Relaxed structures: Li3In

Films of Li3In with (100) faces were cut to different thicknesses. Each has the bulk's composition, and bare surfaces. The in-plane lattice was held at the bulk's, and all atoms relaxed.

Li3In (I4/mmm), relaxed in PBE (GPAW):
{"group": "I4/mmm", "cell": {"a": 4.215, "c": 8.337}, "sites": [["In", "2a", 0, 0, 0], ["Li", "2b", 0, 0, 0.5], ["Li", "4d", 0, 0.5, 0.25]]}

The (100) surface of Li3In (I4/mmm), 4.2 Å film, relaxed in PBE (GPAW):
8
Lattice="8.3373 0 0 0 4.2148 0 0 0 15.1074" pbc="T T F"
Li 0 2.107 6.033
Li 2.437 0 6.314
Li 5.9 0 6.314
In 4.169 2.107 7.222
In 0 0 7.886
Li 1.732 2.107 8.793
Li 6.606 2.107 8.793
Li 4.169 0 9.075

The (100) surface of Li3In (I4/mmm), 6.3 Å film, relaxed in PBE (GPAW):
12
Lattice="8.3373 0 0 0 4.2148 0 0 0 17.2148" pbc="T T F"
Li 2.195 0 6.412
Li 6.142 0 6.412
Li 0 2.107 6.636
In 4.169 2.107 6.674
In 0 0 8.607
Li 4.169 0 8.607
Li 2.035 2.107 8.607
Li 6.302 2.107 8.607
In 4.169 2.107 10.541
Li 0 2.107 10.578
Li 2.195 0 10.803
Li 6.142 0 10.803

The (100) surface of Li3In (I4/mmm), 8.4 Å film, relaxed in PBE (GPAW):
16
Lattice="8.3373 0 0 0 4.2148 0 0 0 19.3222" pbc="T T F"
Li 2.214 0 6.467
Li 6.123 0 6.467
Li 0 2.107 6.619
In 4.169 2.107 6.668
In 0 0 8.581
Li 2.063 2.107 8.6
Li 6.274 2.107 8.6
Li 4.169 0 8.736
Li 0 2.107 10.586
Li 2.105 0 10.722
Li 6.232 0 10.722
In 4.169 2.107 10.741
In 0 0 12.654
Li 4.169 0 12.703
Li 1.955 2.107 12.855
Li 6.383 2.107 12.855
